Crystal record: Sr3IrCr2O9 (C2/c)

The starting structure is that of SrIrO3 (C2/c), with the Ir on one of its sites replaced by Cr.

VASP relaxed the atoms and the lattice in PBE+U, with PBE PAW potentials (O, Cr_pv, Sr_sv, Ir), a 520 eV cutoff, Gaussian smearing of 0.05 eV, U = 3.7 eV on Cr d and 5×5×2 k-points along the computed cell's own vectors. r2SCAN was run once at that geometry, with no U, from the same starting spins. Its potential for Cr has the 3p shell in the core. The spins are collinear and spin–orbit coupling is left out, so no moment has an orbital part. An atom's moment is the part within a sphere round it, so the atoms' moments needn't add up to the cell's. In a test, such moments on V to Ni lay typically 0.2 to 0.4 μB from measured ordered moments. In a test, a search of spin orders like the one below ended with antiparallel spins for three in four known antiferromagnets, and with parallel ones for seven in eight ferromagnets.

Computing times, on virtual CPUs of a shared Intel Xeon server
Method | k-points | Work | Runs | Total CPU time
PBE+U (VASP) | 5×5×2 | 1 cell of 30 atoms, relaxed | 8 | 16 h
r2SCAN (VASP) | 5×5×2 | 1 cell of 30 atoms, fixed geometry | 1 | 4 h
A total includes any relaxation, mostly from another method's geometry, and further runs for band edges, spin states, other properties or references, whose cells and meshes can differ.

The PBE+U formation energy is against the pure elements, each relaxed by the same method but with no U on Cr. It includes the fitted corrections of Wang et al. (2021) that the Materials Project uses: −0.687 eV for each O and −1.999 eV for each Cr. In a test on known compounds, such values lay typically 0.05 eV per atom from measured enthalpies, and over 0.18 in one case of ten. It doesn't show whether the crystal is stable against other compounds.

The crystal is monoclinic (C2/c). Its 30-atom cell in JSON:
{"lattice_angstrom": [[2.8084, -4.8681, 0.02], [2.8084, 4.8681, 0.02], [-0.6333, 0.0, 13.8899]], "species": ["O", "O", "O", "O", "O", "O", "O", "O", "O", "O", "O", "O", "O", "O", "O", "O", "O", "O", "Cr", "Cr", "Cr", "Cr", "Sr", "Sr", "Sr", "Sr", "Sr", "Sr", "Ir", "Ir"], "fractional": [[0.5083, 0.4917, 0.25], [0.4917, 0.5083, 0.75], [0.9731, 0.493, 0.2615], [0.507, 0.0269, 0.2385], [0.0269, 0.507, 0.7385], [0.493, 0.9731, 0.7615], [0.3749, 0.1975, 0.056], [0.8025, 0.6251, 0.444], [0.6251, 0.8025, 0.944], [0.1975, 0.3749, 0.556], [0.7969, 0.1056, 0.4122], [0.8944, 0.2031, 0.0878], [0.2031, 0.8944, 0.5878], [0.1056, 0.7969, 0.9122], [0.8922, 0.7155, 0.0951], [0.2845, 0.1078, 0.4049], [0.1078, 0.2845, 0.9049], [0.7155, 0.8922, 0.5951], [0.3176, 0.6502, 0.8424], [0.3498, 0.6824, 0.6576], [0.6824, 0.3498, 0.1576], [0.6502, 0.3176, 0.3424], [0.9945, 0.0055, 0.25], [0.0055, 0.9945, 0.75], [0.3413, 0.6731, 0.1061], [0.3269, 0.6587, 0.3939], [0.6587, 0.3269, 0.8939], [0.6731, 0.3413, 0.6061], [0.0, 0.0, 0.0], [0.0, 0.0, 0.5]]}

Spin moments in μB, in the same order of atoms:
PBE+U: 0.00 0.00 0.00 0.00 0.00 0.00 −0.17 0.17 −0.17 0.17 0.15 −0.15 0.15 −0.15 −0.13 0.13 −0.13 0.13 2.77 −2.77 2.77 −2.77 0.00 0.00 0.00 0.00 0.00 0.00 −1.36 1.36
r2SCAN: 0.00 0.00 0.01 −0.01 0.01 −0.01 0.15 −0.16 0.15 −0.16 −0.13 0.13 −0.13 0.13 0.11 −0.11 0.11 −0.11 −2.58 2.58 −2.58 2.58 0.00 0.00 0.00 0.00 0.00 0.00 1.34 −1.34

Property | Method and value
Net spin moment of the 30-atom cell | PBE+U gives 0.00 μB, r2SCAN gives 0.02 μB
Formation energy | PBE+U gives −2.461 eV/atom
Volume | PBE+U gives 12.66 Å³ per atom

In PBE+U the state given has antiparallel spins that cancel, and a gap at the computed k-points. Its spins started with sizes of 4 μB on Cr and 1 μB on Ir. The crystal was first relaxed from a start with parallel spins, and two other patterns of signs were then tried at that geometry. The lower lay 7 meV per atom of Cr or Ir below the first state, so it was relaxed in its turn and is the one given. The first had antiparallel spins that don't cancel, with a net moment of 6.00 μB for this cell. So small a difference leaves the true order open. The relaxation kept the symmetry of the atoms and their starting spins. Any distortions of under 0.02 Å were then averaged out.